Computed properties of MnNbO4 (I-4m2)

The starting structure is Materials Project mp-754809.

How was it computed?
Structure relaxed by PBE in the program Quantum ESPRESSO. Relaxed separately: the machine-learned potential PET-OMat-S.

Computing times, on virtual CPUs of a shared server
Method | k-points | One run
PBE (Quantum ESPRESSO) | 10×10×10 | 62 s on 4 CPUs
PET-OMat-S | n/a | under 1 s on 1 CPU
One run is the wall time to compute the 6-atom cell from scratch, at fixed geometry with those k-points, plus any analysis of its bands, orbitals and charges, which differs between methods.

The density of states is a broadened average over interpolated bands, and can be 20% or more from the value at the Fermi level itself. PBE often misses the gap of magnetic compounds like this one. The formation energy's elemental references include antiferromagnetic fcc Mn. Bulk MnNbO4 was computed with parallel spins. At its relaxed geometry under PBE, the lower of two antiparallel starts ends within 15 meV per magnetic atom, so the true order is left open.

Where are the atoms?
Tetragonal, I-4m2 (No. 119), with a = 3.928 Å, c = 9.621 Å
O 4e (0, 0, 0.288), 4f (1/2, 0, 0.042)
Mn 2b (0, 0, 1/2)
Nb 2d (1/2, 0, 1/4)

What does the calculation predict?
Property | Method and value
Formation energy (eV/atom) | PBE gives −2.211
Spin moment per atom (μB) | PBE gives 0.66
Volume per atom (Å³) | PBE gives 12.37, PET-OMat-S gives 12.98
Bulk modulus (GPa) | PET-OMat-S gives 153
Density of states at E_F (states/eV per atom) | PBE gives 0.25
Highest phonon at Γ (cm⁻¹) | PBE gives 576, PET-OMat-S gives 587

It has no band gap in PBE, and the states at the Fermi level are mainly Mn d, O p and Nb d.

What is known of its stability?
At 0 K, PBE finds no imaginary vibration at the zone centre, though PET-OMat-S finds it unstable, with imaginary vibration in a supercell of 48 atoms (down to 25i cm⁻¹).